Crystal record: Ca3TiMn2O9 (P-3m1)

The starting structure is that of Ba3TiFe2O9 (P-3m1), with Fe replaced by Mn, and Ba replaced by Ca.

VASP relaxed the atoms and the lattice in PBE+U, with PBE PAW potentials (O, Ca_pv, Ti_pv, Mn_pv), a 520 eV cutoff, Gaussian smearing of 0.05 eV, U = 3.9 eV on Mn d and 5×5×2 k-points along the computed cell's own vectors. r2SCAN was run once at that geometry, with no U, from the same starting spins. The spins are collinear and spin–orbit coupling is left out, so no moment has an orbital part. An atom's moment is the part within a sphere round it, so the atoms' moments needn't add up to the cell's. In a test, such moments on V to Ni lay typically 0.2 to 0.4 μB from measured ordered moments. In a test, a search of spin orders like the one below ended with antiparallel spins for three in four known antiferromagnets, and with parallel ones for seven in eight ferromagnets.

Computing times, on virtual CPUs of a shared Intel Xeon server
Method | k-points | Work | Runs | Total CPU time
PBE+U (VASP) | 5×5×2 | 1 cell of 30 atoms, relaxed | 7 | 3.8 h
r2SCAN (VASP) | 5×5×2 | 1 cell of 30 atoms, fixed geometry | 1 | 72 min
A total includes any relaxation, mostly from another method's geometry, and further runs for band edges, spin states, other properties or references, whose cells and meshes can differ.

A machine-learned potential finds that the relaxed structure, once disturbed, distorts and gains about 57 meV per atom or more. The PBE+U formation energy is against the pure elements, each relaxed by the same method but with no U on Mn. It includes the fitted corrections of Wang et al. (2021) that the Materials Project uses: −0.687 eV for each O and −1.668 eV for each Mn. In a test on known compounds, such values lay typically 0.05 eV per atom from measured enthalpies, and over 0.18 in one case of ten. It doesn't show whether the crystal is stable against other compounds.

Property | Method and value
Net spin moment of the 30-atom cell | PBE+U gives 0.00 μB, r2SCAN gives 0.00 μB
Formation energy | PBE+U gives −2.784 eV/atom
Volume | PBE+U gives 11.48 Å³ per atom

In PBE+U the state given has antiparallel spins that cancel, and a gap at the computed k-points. Its spins started with sizes of 5 μB on Mn. The crystal was first relaxed from a start with parallel spins, and two other patterns of signs were then tried at that geometry. The lower lay 29 meV per atom of Mn below the first state, so it was relaxed in its turn and is the one given. The first had parallel spins, with a net moment of 12.00 μB for this cell. An order that wasn't tried may lie lower. The relaxation kept the symmetry of the atoms and their starting spins. Any distortions of under 0.02 Å were then averaged out.

The crystal is trigonal, P-3m1 (No. 164), with a = 5.425 Å, c = 13.513 Å. These and the sites are of the conventional cell, and the computed one has 30 atoms.

Element | Site | Position | Spin moment in PBE+U (μB) | Spin moment in r2SCAN (μB)
O | 6i | 0.1607, 0.3215, 0.4169 | 0.01 | −0.01
O | 6i | 0.1627, 0.3254, 0.0828 | 0.02 | 0.02
O | 6i | 0.0149, 0.5074, 0.2453 | −0.02 | 0.00
Ca | 2d | 2/3, 1/3, 0.3776 | −0.02 | −0.02
Ca | 2d | 2/3, 1/3, 0.0965 | 0.00 | 0.00
Ca | 2c | 0, 0, 0.2327 | 0.00 | 0.00
Ti | 2d | 1/3, 2/3, 0.3505 | 0.00 | 0.00
Mn | 2d | 1/3, 2/3, 0.1561 | 2.94 | 2.73
Mn | 1b | 0, 0, 1/2 | −2.93 | −2.75
Mn | 1a | 0, 0, 0 | −2.92 | −2.70